Trigonal ZnSnCTe from first principles

ZnSnCTe was modelled from CdSnCTe (R3m; itself made from GaAs by substitution) by replacing Cd by Zn.

GPAW relaxed the cell in PBEsol, with GPAW's PBE PAW data sets, plane waves to 550 eV, Gaussian smearing of 0.1 eV. A copy was also relaxed with the machine-learned potential MACE-MPA-0.

Computing times, on virtual CPUs of a shared server
Method | k-points | One run
PBEsol (GPAW) | 10×10×10 | 2.5 min on 4 CPUs
MACE-MPA-0 | n/a | under 1 s on 1 CPU
One run is the wall time to compute the 4-atom cell from scratch, at fixed geometry with those k-points, plus any analysis of its bands, orbitals and charges, which differs between methods.

The density of states is a broadened average over interpolated bands, and can be 20% or more from the value at the Fermi level itself. The formation energy's elemental references include diamond-cubic C. The Fermi velocity is from interpolated bands, which at times puts it 10 to 20% too low.

data_ZnSnCTe
_symmetry_space_group_name_H-M 'R3m'
_symmetry_Int_Tables_number 160
_cell_length_a 3.767
_cell_length_b 3.767
_cell_length_c 20.835
_cell_angle_alpha 90
_cell_angle_beta 90
_cell_angle_gamma 120
loop_
_atom_site_label
_atom_site_fract_x
_atom_site_fract_y
_atom_site_fract_z
C1 0 0 0.6332
Zn1 0 0 0.973
Sn1 0 0 0.5324
Te1 0 0 0.1114

At 0 K, MACE-MPA-0 finds no imaginary vibration in a supercell of 16 atoms. In PBEsol it is unstable against its elements.

Property | PBEsol | MACE-MPA-0
Formation energy (eV/atom) | 0.766 | 0.686
Volume per atom (Å³) | 21.33 | 22.40
Bulk modulus (GPa) | n/a | 51
Density of states at E_F (states/eV per atom) | 0.30 | n/a
Mean Fermi velocity (10⁵ m/s) | 5.1 | n/a

It has no band gap in PBEsol.